Relaxed structures: PtNi5

Biaxial strain was applied to PtNi5 in the (0001) plane. Positive strain is tensile. The atoms and the rest of the lattice relaxed, so that the only stress is the imposed one.

PtNi5 (P-6m2), spin-polarized, relaxed in PBEsol (our DFT code):
{"group": "P-6m2", "cell": {"a": 2.565, "c": 12.103}, "sites": [["Ni", "1d", "1/3", "2/3", 0.5], ["Ni", "2g", 0, 0, 0.3403], ["Ni", "2h", "1/3", "2/3", 0.1808], ["Pt", "1a", 0, 0, 0]]}

PtNi5 (P-6m2), spin-polarized, relaxed in HSEsol (our DFT code) (doubtful):
{"group": "P-6m2", "cell": {"a": 2.601, "c": 12.195}, "sites": [["Ni", "1d", "1/3", "2/3", 0.5], ["Ni", "2g", 0, 0, 0.3402], ["Ni", "2h", "1/3", "2/3", 0.1758], ["Pt", "1a", 0, 0, 0]]}

PtNi5 (P-6m2), -1.5% biaxial strain in the (0001) plane, spin-polarized, relaxed in PBEsol (our DFT code):
{"group": "P-6m2", "cell": {"a": 2.527, "c": 12.265}, "sites": [["Ni", "1d", "1/3", "2/3", 0.5], ["Ni", "2g", 0, 0, 0.3403], ["Ni", "2h", "1/3", "2/3", 0.181], ["Pt", "1a", 0, 0, 0]]}

PtNi5 (P-6m2), -1.5% biaxial strain in the (0001) plane, spin-polarized, relaxed in LDA (VASP):
{"group": "P-6m2", "cell": {"a": 2.507, "c": 12.131}, "sites": [["Ni", "1d", "1/3", "2/3", 0.5], ["Ni", "2g", 0, 0, 0.3407], ["Ni", "2h", "1/3", "2/3", 0.1818], ["Pt", "1a", 0, 0, 0]]}

PtNi5 (P-6m2), -1.5% biaxial strain in the (0001) plane, spin-polarized, relaxed in r2SCAN (our DFT code):
{"group": "P-6m2", "cell": {"a": 2.539, "c": 12.337}, "sites": [["Ni", "1d", "1/3", "2/3", 0.5], ["Ni", "2g", 0, 0, 0.3407], ["Ni", "2h", "1/3", "2/3", 0.1827], ["Pt", "1a", 0, 0, 0]]}

PtNi5 (P-6m2), -1.5% biaxial strain in the (0001) plane, spin-polarized, relaxed in MS-B86bl (VASP):
{"group": "P-6m2", "cell": {"a": 2.538, "c": 12.332}, "sites": [["Ni", "1d", "1/3", "2/3", 0.5], ["Ni", "2g", 0, 0, 0.3402], ["Ni", "2h", "1/3", "2/3", 0.1813], ["Pt", "1a", 0, 0, 0]]}

PtNi5 (P-6m2), -1.5% biaxial strain in the (0001) plane, spin-polarized, relaxed in HSEsol (our DFT code) (doubtful):
{"group": "P-6m2", "cell": {"a": 2.562, "c": 12.402}, "sites": [["Ni", "1d", "1/3", "2/3", 0.5], ["Ni", "2g", 0, 0, 0.3392], ["Ni", "2h", "1/3", "2/3", 0.1817], ["Pt", "1a", 0, 0, 0]]}

PtNi5 (P-6m2), -1.5% biaxial strain in the (0001) plane, spin-polarized, relaxed in HSE06 (our DFT code) (doubtful):
{"group": "P-6m2", "cell": {"a": 2.595, "c": 12.631}, "sites": [["Ni", "1d", "1/3", "2/3", 0.5], ["Ni", "2g", 0, 0, 0.3388], ["Ni", "2h", "1/3", "2/3", 0.1806], ["Pt", "1a", 0, 0, 0]]}

PtNi5 (P-6m2), -0.75% biaxial strain in the (0001) plane, spin-polarized, relaxed in PBEsol (our DFT code):
{"group": "P-6m2", "cell": {"a": 2.546, "c": 12.183}, "sites": [["Ni", "1d", "1/3", "2/3", 0.5], ["Ni", "2g", 0, 0, 0.3403], ["Ni", "2h", "1/3", "2/3", 0.1809], ["Pt", "1a", 0, 0, 0]]}

PtNi5 (P-6m2), -0.75% biaxial strain in the (0001) plane, spin-polarized, relaxed in LDA (VASP):
{"group": "P-6m2", "cell": {"a": 2.526, "c": 12.045}, "sites": [["Ni", "1d", "1/3", "2/3", 0.5], ["Ni", "2g", 0, 0, 0.3407], ["Ni", "2h", "1/3", "2/3", 0.1818], ["Pt", "1a", 0, 0, 0]]}

PtNi5 (P-6m2), -0.75% biaxial strain in the (0001) plane, spin-polarized, relaxed in r2SCAN (our DFT code):
{"group": "P-6m2", "cell": {"a": 2.558, "c": 12.261}, "sites": [["Ni", "1d", "1/3", "2/3", 0.5], ["Ni", "2g", 0, 0, 0.3406], ["Ni", "2h", "1/3", "2/3", 0.1826], ["Pt", "1a", 0, 0, 0]]}

PtNi5 (P-6m2), -0.75% biaxial strain in the (0001) plane, spin-polarized, relaxed in MS-B86bl (VASP):
{"group": "P-6m2", "cell": {"a": 2.558, "c": 12.266}, "sites": [["Ni", "1d", "1/3", "2/3", 0.5], ["Ni", "2g", 0, 0, 0.3401], ["Ni", "2h", "1/3", "2/3", 0.1813], ["Pt", "1a", 0, 0, 0]]}

PtNi5 (P-6m2), -0.75% biaxial strain in the (0001) plane, spin-polarized, relaxed in HSEsol (our DFT code) (doubtful):
{"group": "P-6m2", "cell": {"a": 2.582, "c": 12.316}, "sites": [["Ni", "1d", "1/3", "2/3", 0.5], ["Ni", "2g", 0, 0, 0.339], ["Ni", "2h", "1/3", "2/3", 0.1813], ["Pt", "1a", 0, 0, 0]]}

PtNi5 (P-6m2), -0.75% biaxial strain in the (0001) plane, spin-polarized, relaxed in HSE06 (our DFT code) (doubtful):
{"group": "P-6m2", "cell": {"a": 2.615, "c": 12.548}, "sites": [["Ni", "1d", "1/3", "2/3", 0.5], ["Ni", "2g", 0, 0, 0.3386], ["Ni", "2h", "1/3", "2/3", 0.18], ["Pt", "1a", 0, 0, 0]]}

PtNi5 (P-6m2), +0.75% biaxial strain in the (0001) plane, spin-polarized, relaxed in PBEsol (our DFT code):
{"group": "P-6m2", "cell": {"a": 2.584, "c": 12.024}, "sites": [["Ni", "1d", "1/3", "2/3", 0.5], ["Ni", "2g", 0, 0, 0.3402], ["Ni", "2h", "1/3", "2/3", 0.1808], ["Pt", "1a", 0, 0, 0]]}

PtNi5 (P-6m2), +0.75% biaxial strain in the (0001) plane, spin-polarized, relaxed in LDA (VASP):
{"group": "P-6m2", "cell": {"a": 2.564, "c": 11.877}, "sites": [["Ni", "1d", "1/3", "2/3", 0.5], ["Ni", "2g", 0, 0, 0.3407], ["Ni", "2h", "1/3", "2/3", 0.1817], ["Pt", "1a", 0, 0, 0]]}

PtNi5 (P-6m2), +0.75% biaxial strain in the (0001) plane, spin-polarized, relaxed in r2SCAN (our DFT code):
{"group": "P-6m2", "cell": {"a": 2.597, "c": 12.111}, "sites": [["Ni", "1d", "1/3", "2/3", 0.5], ["Ni", "2g", 0, 0, 0.3405], ["Ni", "2h", "1/3", "2/3", 0.1823], ["Pt", "1a", 0, 0, 0]]}

PtNi5 (P-6m2), +0.75% biaxial strain in the (0001) plane, spin-polarized, relaxed in HSEsol (our DFT code) (doubtful):
{"group": "P-6m2", "cell": {"a": 2.621, "c": 12.151}, "sites": [["Ni", "1d", "1/3", "2/3", 0.5], ["Ni", "2g", 0, 0, 0.3406], ["Ni", "2h", "1/3", "2/3", 0.1757], ["Pt", "1a", 0, 0, 0]]}

PtNi5 (P-6m2), +0.75% biaxial strain in the (0001) plane, spin-polarized, relaxed in HSE06 (our DFT code) (doubtful):
{"group": "P-6m2", "cell": {"a": 2.655, "c": 12.347}, "sites": [["Ni", "1d", "1/3", "2/3", 0.5], ["Ni", "2g", 0, 0, 0.3402], ["Ni", "2h", "1/3", "2/3", 0.1745], ["Pt", "1a", 0, 0, 0]]}

PtNi5 (P-6m2), +1.5% biaxial strain in the (0001) plane, spin-polarized, relaxed in PBEsol (our DFT code):
{"group": "P-6m2", "cell": {"a": 2.604, "c": 11.948}, "sites": [["Ni", "1d", "1/3", "2/3", 0.5], ["Ni", "2g", 0, 0, 0.3402], ["Ni", "2h", "1/3", "2/3", 0.1807], ["Pt", "1a", 0, 0, 0]]}

PtNi5 (P-6m2), +1.5% biaxial strain in the (0001) plane, spin-polarized, relaxed in LDA (VASP):
{"group": "P-6m2", "cell": {"a": 2.583, "c": 11.795}, "sites": [["Ni", "1d", "1/3", "2/3", 0.5], ["Ni", "2g", 0, 0, 0.3407], ["Ni", "2h", "1/3", "2/3", 0.1817], ["Pt", "1a", 0, 0, 0]]}

PtNi5 (P-6m2), +1.5% biaxial strain in the (0001) plane, spin-polarized, relaxed in r2SCAN (our DFT code) (doubtful: the cells may be in different spin or electronic states, so their differences needn't come from the stated change):
{"group": "P-6m2", "cell": {"a": 2.616, "c": 12.046}, "sites": [["Ni", "1d", "1/3", "2/3", 0.5], ["Ni", "2g", 0, 0, 0.341], ["Ni", "2h", "1/3", "2/3", 0.1797], ["Pt", "1a", 0, 0, 0]]}

PtNi5 (P-6m2), +1.5% biaxial strain in the (0001) plane, spin-polarized, relaxed in MS-B86bl (VASP):
{"group": "P-6m2", "cell": {"a": 2.616, "c": 12.053}, "sites": [["Ni", "1d", "1/3", "2/3", 0.5], ["Ni", "2g", 0, 0, 0.3408], ["Ni", "2h", "1/3", "2/3", 0.1785], ["Pt", "1a", 0, 0, 0]]}

PtNi5 (P-6m2), +1.5% biaxial strain in the (0001) plane, spin-polarized, relaxed in HSEsol (our DFT code) (doubtful):
{"group": "P-6m2", "cell": {"a": 2.64, "c": 12.103}, "sites": [["Ni", "1d", "1/3", "2/3", 0.5], ["Ni", "2g", 0, 0, 0.3408], ["Ni", "2h", "1/3", "2/3", 0.1757], ["Pt", "1a", 0, 0, 0]]}

PtNi5 (P-6m2), +1.5% biaxial strain in the (0001) plane, spin-polarized, relaxed in HSE06 (our DFT code) (doubtful):
{"group": "P-6m2", "cell": {"a": 2.675, "c": 12.292}, "sites": [["Ni", "1d", "1/3", "2/3", 0.5], ["Ni", "2g", 0, 0, 0.3402], ["Ni", "2h", "1/3", "2/3", 0.1744], ["Pt", "1a", 0, 0, 0]]}

PtNi5 (P-6m2), +1.5% biaxial strain in the (0001) plane, other dimensions held, spin-polarized, relaxed in PBEsol (our DFT code):
{"group": "P-6m2", "cell": {"a": 2.604, "c": 12.103}, "sites": [["Ni", "1d", "1/3", "2/3", 0.5], ["Ni", "2g", 0, 0, 0.3401], ["Ni", "2h", "1/3", "2/3", 0.1806], ["Pt", "1a", 0, 0, 0]]}

PtNi5 (P-6m2), +1.5% biaxial strain in the (0001) plane, other dimensions held, spin-polarized, relaxed in LDA (VASP):
{"group": "P-6m2", "cell": {"a": 2.583, "c": 11.959}, "sites": [["Ni", "1d", "1/3", "2/3", 0.5], ["Ni", "2g", 0, 0, 0.3406], ["Ni", "2h", "1/3", "2/3", 0.1816], ["Pt", "1a", 0, 0, 0]]}

PtNi5 (P-6m2), +1.5% biaxial strain in the (0001) plane, other dimensions held, spin-polarized, relaxed in r2SCAN (our DFT code):
{"group": "P-6m2", "cell": {"a": 2.616, "c": 12.187}, "sites": [["Ni", "1d", "1/3", "2/3", 0.5], ["Ni", "2g", 0, 0, 0.3404], ["Ni", "2h", "1/3", "2/3", 0.1822], ["Pt", "1a", 0, 0, 0]]}

PtNi5 (P-6m2), +1.5% biaxial strain in the (0001) plane, other dimensions held, spin-polarized, relaxed in HSEsol (our DFT code) (doubtful):
{"group": "P-6m2", "cell": {"a": 2.64, "c": 12.195}, "sites": [["Ni", "1d", "1/3", "2/3", 0.5], ["Ni", "2g", 0, 0, 0.3407], ["Ni", "2h", "1/3", "2/3", 0.1753], ["Pt", "1a", 0, 0, 0]]}

PtNi5 (P-6m2), +1.5% biaxial strain in the (0001) plane, other dimensions held, spin-polarized, relaxed in HSE06 (our DFT code) (doubtful):
{"group": "P-6m2", "cell": {"a": 2.675, "c": 12.407}, "sites": [["Ni", "1d", "1/3", "2/3", 0.5], ["Ni", "2g", 0, 0, 0.34], ["Ni", "2h", "1/3", "2/3", 0.1739], ["Pt", "1a", 0, 0, 0]]}
